Relaxed structures: Y8CuTe4Se3

One point defect at a time was put into Y8CuTe4Se3: Y vacancy (next to 1 Cu, 2 Se and 3 Te); Te vacancy (site 2 of 2). The perfect cell has 32 atoms. Its lattice was held, and the atoms relaxed.

A neutral Y vacancy (next to 1 Cu, 2 Se and 3 Te) in Y8CuTe4Se3 (R-3m), 32-atom cell, relaxed in r2SCAN:
31
Lattice="4.197 7.2693 0 4.197 -7.2693 0 -4.197 2.4231 -14.0402" pbc="T T T"
Se 2.096 -1.21 -14.03
Y -0.009 -2.572 -12.535
Y -2.207 1.274 -12.526
Y 2.223 1.294 -12.535
Y 0.01 4.84 -12.475
Te 0.024 -0.014 -10.551
Te 2.1 -3.632 -10.512
Te 4.195 -0.003 -10.512
Te 2.105 3.631 -10.503
Y 0.002 2.459 -8.565
Y 2.068 6.038 -8.565
Y 2.294 -1.324 -8.46
Y 4.2 2.422 -8.533
Cu 4.144 -2.392 -7.021
Se -2.089 1.206 -6.987
Se 2.066 1.218 -7.013
Se 4.175 4.871 -7.013
Y 2.065 -3.61 -5.414
Y -0.011 0.006 -5.399
Y 4.159 0.016 -5.414
Te 0.059 2.495 -3.604
Te 2.065 5.971 -3.604
Te 2.098 -1.211 -3.501
Te 4.199 2.422 -3.432
Y 4.22 -2.436 -1.601
Y 6.421 1.139 -1.624
Y 1.974 1.171 -1.566
Y 4.169 4.974 -1.566
Se 2.099 -3.637 -0.024
Cu 0.008 -0.005 -0.013
Se 4.199 0.001 -0.024

A neutral Y vacancy (next to 1 Cu, 2 Se and 3 Te) in Y8CuTe4Se3 (R-3m), 32-atom cell, relaxed in PBEsol:
31
Lattice="4.1283 7.1503 0 4.1283 -7.1503 0 -4.1283 2.3834 -13.8576" pbc="T T T"
Se 2.065 -1.192 -13.846
Y -0.01 -2.484 -12.352
Y 2.147 1.251 -12.352
Y -2.126 1.228 -12.341
Y 0.01 4.761 -12.324
Te 2.065 -3.57 -10.377
Te 0.037 -0.022 -10.41
Te 4.124 -0.003 -10.377
Te 2.069 3.573 -10.367
Y 0 2.381 -8.465
Y 2.066 5.959 -8.465
Y 2.206 -1.273 -8.364
Y 4.133 2.381 -8.415
Cu 4.106 -2.37 -6.905
Se 2.037 1.228 -6.894
Se 6.199 1.188 -6.9
Se 4.083 4.772 -6.894
Y 2.016 -3.571 -5.339
Y -0.014 0.008 -5.346
Y 4.101 0.039 -5.339
Te 0.079 2.467 -3.566
Te 2.031 5.849 -3.566
Te 2.066 -1.193 -3.458
Te 4.104 2.398 -3.41
Y 4.15 -2.396 -1.561
Y 6.288 1.137 -1.633
Y 1.975 1.169 -1.559
Y 4.103 4.856 -1.559
Cu 0.007 -0.004 -0.008
Se 4.135 0.008 -0.032
Se 6.189 3.565 -0.032

A neutral Te vacancy (site 2 of 2) in Y8CuTe4Se3 (R-3m), 32-atom cell, relaxed in r2SCAN:
{"group": "C2/m", "cell": {"a": 14.539, "b": 8.394, "c": 14.853, "beta": 109.04}, "sites": [["Cu", "4i", 0.2476, 0, 0.2475], ["Se", "4i", 0.247, 0.5, 0.2434], ["Se", "8j", 0.0018, 0.2512, 0.7515], ["Te", "2b", 0, 0.5, 0], ["Te", "2c", 0, 0, 0.5], ["Te", "2d", 0, 0.5, 0.5], ["Te", "4e", 0.25, 0.25, 0], ["Te", "4f", 0.25, 0.25, 0.5], ["Y", "4i", 0.1204, 0, 0.8655], ["Y", "4i", 0.1208, 0.5, 0.3592], ["Y", "4i", 0.1265, 0, 0.3558], ["Y", "4i", 0.1296, 0.5, 0.8607], ["Y", "8j", 0.129, 0.2291, 0.1347], ["Y", "8j", 0.1379, 0.2633, 0.6441]]}

A neutral Te vacancy (site 2 of 2) in Y8CuTe4Se3 (R-3m), 32-atom cell, relaxed in PBEsol:
{"group": "C2/m", "cell": {"a": 14.301, "b": 8.257, "c": 14.655, "beta": 108.98}, "sites": [["Cu", "4i", 0.2482, 0, 0.2478], ["Se", "4i", 0.2468, 0.5, 0.2429], ["Se", "8j", 0.0011, 0.2503, 0.7517], ["Te", "2b", 0, 0.5, 0], ["Te", "2c", 0, 0, 0.5], ["Te", "2d", 0, 0.5, 0.5], ["Te", "4e", 0.25, 0.25, 0], ["Te", "4f", 0.25, 0.25, 0.5], ["Y", "4i", 0.1203, 0, 0.8645], ["Y", "4i", 0.1205, 0.5, 0.3583], ["Y", "4i", 0.1241, 0, 0.3576], ["Y", "4i", 0.1257, 0.5, 0.8617], ["Y", "8j", 0.1284, 0.2347, 0.1342], ["Y", "8j", 0.135, 0.2579, 0.6426]]}
